Relaxed structures: Ti5Si3

In Ti5Si3, one Ti atom in 20 (15-fold site) was replaced by In or Sb. All runs used one cell of 32 atoms, in which the atoms and the lattice relaxed.

In substituting for Ti (15-fold site) in Ti5Si3 (P63/mcm), 1 in 20, relaxed in r2SCAN:
{"group": "Amm2", "cell": {"a": 10.278, "b": 12.927, "c": 7.454}, "sites": [["In", "2b", 0.5, 0, 0.2236], ["Si", "2a", 0, 0, 0.6029], ["Si", "2b", 0.5, 0, 0.6175], ["Si", "4c", 0.236, 0, 0.3965], ["Si", "4d", 0, 0.1958, 0.1962], ["Si", "4e", 0.5, 0.2063, 0.1989], ["Si", "8f", 0.2517, 0.1954, 0.8044], ["Ti", "2a", 0, 0, 0.2473], ["Ti", "4c", 0.2502, 0, 0.7472], ["Ti", "4d", 0, 0.1246, 0.8741], ["Ti", "4e", 0.5, 0.1244, 0.879], ["Ti", "8f", 0.1253, 0.1685, 0.5005], ["Ti", "8f", 0.2451, 0.1255, 0.1262], ["Ti", "8f", 0.3738, 0.1638, 0.5002]]}

In substituting for Ti (15-fold site) in Ti5Si3 (P63/mcm), 1 in 20, relaxed in PBEsol:
{"group": "Amm2", "cell": {"a": 10.193, "b": 12.851, "c": 7.413}, "sites": [["In", "2b", 0.5, 0, 0.225], ["Si", "2a", 0, 0, 0.6026], ["Si", "2b", 0.5, 0, 0.6175], ["Si", "4c", 0.2363, 0, 0.397], ["Si", "4d", 0, 0.196, 0.1962], ["Si", "4e", 0.5, 0.2071, 0.199], ["Si", "8f", 0.2517, 0.1958, 0.8039], ["Ti", "2a", 0, 0, 0.2461], ["Ti", "4c", 0.2499, 0, 0.7479], ["Ti", "4d", 0, 0.1243, 0.8744], ["Ti", "4e", 0.5, 0.1235, 0.8802], ["Ti", "8f", 0.1252, 0.1685, 0.5003], ["Ti", "8f", 0.2454, 0.1251, 0.1255], ["Ti", "8f", 0.3737, 0.1639, 0.5]]}

In substituting for Ti (15-fold site) in Ti5Si3 (P63/mcm), 1 in 20, relaxed in r2SCAN+SOC:
{"group": "Amm2", "cell": {"a": 10.28, "b": 12.926, "c": 7.454}, "sites": [["In", "2b", 0.5, 0, 0.2236], ["Si", "2a", 0, 0, 0.6029], ["Si", "2b", 0.5, 0, 0.6176], ["Si", "4c", 0.236, 0, 0.3965], ["Si", "4d", 0, 0.1958, 0.1962], ["Si", "4e", 0.5, 0.2063, 0.1989], ["Si", "8f", 0.2517, 0.1954, 0.8044], ["Ti", "2a", 0, 0, 0.2472], ["Ti", "4c", 0.2503, 0, 0.7473], ["Ti", "4d", 0, 0.1246, 0.8741], ["Ti", "4e", 0.5, 0.1243, 0.879], ["Ti", "8f", 0.1252, 0.1686, 0.5005], ["Ti", "8f", 0.2452, 0.1254, 0.1262], ["Ti", "8f", 0.3739, 0.1638, 0.5002]]}

In substituting for Ti (15-fold site) in Ti5Si3 (P63/mcm), 1 in 20, relaxed in HSE06:
{"group": "Amm2", "cell": {"a": 10.247, "b": 12.878, "c": 7.426}, "sites": [["In", "2b", 0.5, 0, 0.2232], ["Si", "2a", 0, 0, 0.6028], ["Si", "2b", 0.5, 0, 0.6174], ["Si", "4c", 0.236, 0, 0.3967], ["Si", "4d", 0, 0.1959, 0.1965], ["Si", "4e", 0.5, 0.2062, 0.1987], ["Si", "8f", 0.2516, 0.1953, 0.8044], ["Ti", "2a", 0, 0, 0.2474], ["Ti", "4c", 0.2502, 0, 0.7475], ["Ti", "4d", 0, 0.1241, 0.8746], ["Ti", "4e", 0.5, 0.1248, 0.8784], ["Ti", "8f", 0.1254, 0.1685, 0.5007], ["Ti", "8f", 0.2439, 0.1252, 0.1259], ["Ti", "8f", 0.3739, 0.1641, 0.5001]]}

In substituting for Ti (15-fold site) in Ti5Si3 (P63/mcm), 1 in 20, relaxed in HISS:
{"group": "Amm2", "cell": {"a": 10.204, "b": 12.825, "c": 7.396}, "sites": [["In", "2b", 0.5, 0, 0.2236], ["Si", "2a", 0, 0, 0.6022], ["Si", "2b", 0.5, 0, 0.6172], ["Si", "4c", 0.2356, 0, 0.397], ["Si", "4d", 0, 0.196, 0.1966], ["Si", "4e", 0.5, 0.206, 0.1988], ["Si", "8f", 0.2516, 0.1953, 0.8044], ["Ti", "2a", 0, 0, 0.2464], ["Ti", "4c", 0.2503, 0, 0.7484], ["Ti", "4d", 0, 0.1237, 0.8749], ["Ti", "4e", 0.5, 0.1248, 0.8783], ["Ti", "8f", 0.1254, 0.1686, 0.5007], ["Ti", "8f", 0.2439, 0.1247, 0.1254], ["Ti", "8f", 0.3741, 0.1641, 0.5002]]}

Sb substituting for Ti (15-fold site) in Ti5Si3 (P63/mcm), 1 in 20, relaxed in r2SCAN:
{"group": "Amm2", "cell": {"a": 10.257, "b": 12.965, "c": 7.453}, "sites": [["Sb", "2b", 0.5, 0, 0.2346], ["Si", "2a", 0, 0, 0.5995], ["Si", "2b", 0.5, 0, 0.628], ["Si", "4c", 0.2296, 0, 0.3976], ["Si", "4d", 0, 0.1956, 0.1944], ["Si", "4e", 0.5, 0.2118, 0.1985], ["Si", "8f", 0.2537, 0.1953, 0.8038], ["Ti", "2a", 0, 0, 0.2419], ["Ti", "4c", 0.2506, 0, 0.7445], ["Ti", "4d", 0, 0.1247, 0.8717], ["Ti", "4e", 0.5, 0.1229, 0.886], ["Ti", "8f", 0.1257, 0.1696, 0.4994], ["Ti", "8f", 0.2467, 0.1262, 0.1266], ["Ti", "8f", 0.3739, 0.1606, 0.4979]]}

Sb substituting for Ti (15-fold site) in Ti5Si3 (P63/mcm), 1 in 20, relaxed in PBEsol:
{"group": "Amm2", "cell": {"a": 10.171, "b": 12.896, "c": 7.408}, "sites": [["Sb", "2b", 0.5, 0, 0.2354], ["Si", "2a", 0, 0, 0.5996], ["Si", "2b", 0.5, 0, 0.6268], ["Si", "4c", 0.2305, 0, 0.3979], ["Si", "4d", 0, 0.1959, 0.1946], ["Si", "4e", 0.5, 0.2123, 0.1987], ["Si", "8f", 0.2535, 0.1956, 0.8034], ["Ti", "2a", 0, 0, 0.2408], ["Ti", "4c", 0.2505, 0, 0.7454], ["Ti", "4d", 0, 0.1245, 0.8723], ["Ti", "4e", 0.5, 0.1221, 0.8867], ["Ti", "8f", 0.1256, 0.1695, 0.4994], ["Ti", "8f", 0.2471, 0.1258, 0.1261], ["Ti", "8f", 0.3737, 0.1608, 0.4977]]}

Sb substituting for Ti (15-fold site) in Ti5Si3 (P63/mcm), 1 in 20, relaxed in r2SCAN+SOC:
{"group": "Amm2", "cell": {"a": 10.259, "b": 12.965, "c": 7.453}, "sites": [["Sb", "2b", 0.5, 0, 0.2342], ["Si", "2a", 0, 0, 0.5994], ["Si", "2b", 0.5, 0, 0.6281], ["Si", "4c", 0.2295, 0, 0.3976], ["Si", "4d", 0, 0.1956, 0.1944], ["Si", "4e", 0.5, 0.2119, 0.1986], ["Si", "8f", 0.2537, 0.1953, 0.8038], ["Ti", "2a", 0, 0, 0.2418], ["Ti", "4c", 0.2507, 0, 0.7446], ["Ti", "4d", 0, 0.1247, 0.8718], ["Ti", "4e", 0.5, 0.1229, 0.886], ["Ti", "8f", 0.1257, 0.1696, 0.4994], ["Ti", "8f", 0.2468, 0.1262, 0.1266], ["Ti", "8f", 0.3739, 0.1605, 0.4979]]}

Sb substituting for Ti (15-fold site) in Ti5Si3 (P63/mcm), 1 in 20, relaxed in HSE06:
{"group": "Amm2", "cell": {"a": 10.22, "b": 12.906, "c": 7.429}, "sites": [["Sb", "2b", 0.5, 0, 0.2366], ["Si", "2a", 0, 0, 0.5999], ["Si", "2b", 0.5, 0, 0.6277], ["Si", "4c", 0.2306, 0, 0.3972], ["Si", "4d", 0, 0.1957, 0.1944], ["Si", "4e", 0.5, 0.2121, 0.1984], ["Si", "8f", 0.2536, 0.1952, 0.8037], ["Ti", "2a", 0, 0, 0.2426], ["Ti", "4c", 0.2509, 0, 0.7441], ["Ti", "4d", 0, 0.1242, 0.8723], ["Ti", "4e", 0.5, 0.1226, 0.8863], ["Ti", "8f", 0.1257, 0.1694, 0.4991], ["Ti", "8f", 0.2457, 0.126, 0.1261], ["Ti", "8f", 0.3741, 0.1607, 0.4981]]}

Sb substituting for Ti (15-fold site) in Ti5Si3 (P63/mcm), 1 in 20, relaxed in HISS:
{"group": "Amm2", "cell": {"a": 10.178, "b": 12.849, "c": 7.402}, "sites": [["Sb", "2b", 0.5, 0, 0.2358], ["Si", "2a", 0, 0, 0.5994], ["Si", "2b", 0.5, 0, 0.6273], ["Si", "4c", 0.2303, 0, 0.3976], ["Si", "4d", 0, 0.1957, 0.1946], ["Si", "4e", 0.5, 0.2118, 0.1985], ["Si", "8f", 0.2536, 0.1953, 0.8036], ["Ti", "2a", 0, 0, 0.2421], ["Ti", "4c", 0.2509, 0, 0.7447], ["Ti", "4d", 0, 0.1239, 0.8727], ["Ti", "4e", 0.5, 0.1226, 0.886], ["Ti", "8f", 0.1256, 0.1695, 0.4992], ["Ti", "8f", 0.2457, 0.1256, 0.1257], ["Ti", "8f", 0.3742, 0.1608, 0.4982]]}
